Computed properties of AuGaSSe (R3m)

AuGaSSe was derived from InGaSSe (R3m; itself made from InSe by substitution) by replacing In by Au.

Method
Structure relaxed by PBE+D3(BJ) in the program VASP.

Computing times, on virtual CPUs of a shared server
Method | k-points | One run
PBE+D3(BJ) (VASP) | 10×10×10 | 1.9 min on 1 CPU
One run is the wall time to compute the 4-atom cell from scratch, at fixed geometry with those k-points, plus any analysis of its bands, orbitals and charges, which differs between methods.

A machine-learned potential finds that this structure, once disturbed, distorts and gains at least 159 meV per atom. The density of states is a broadened average over interpolated bands, and can be 20% or more from the value at the Fermi level itself. The formation energy's elemental references include the S8 molecule. The Fermi velocity is from interpolated bands, which at times puts it 10 to 20% too low.

Structure
Trigonal, R3m (No. 160, hexagonal axes), with a = 3.596 Å, c = 23.148 Å
S 3a (0, 0, 0.1715)
Ga 3a (0, 0, 0.8867)
Se 3a (0, 0, 0.3910)
Au 3a (0, 0, 0.9931)

Properties
Property | PBE+D3(BJ)
Formation energy (eV/atom) | −0.091
Volume per atom (Å³) | 21.61
Density of states at E_F (states/eV per atom) | 0.71
Mean Fermi velocity (10⁵ m/s) | 3.8

It has no band gap in PBE+D3(BJ), and the states at the Fermi level are mainly Se p and Au d.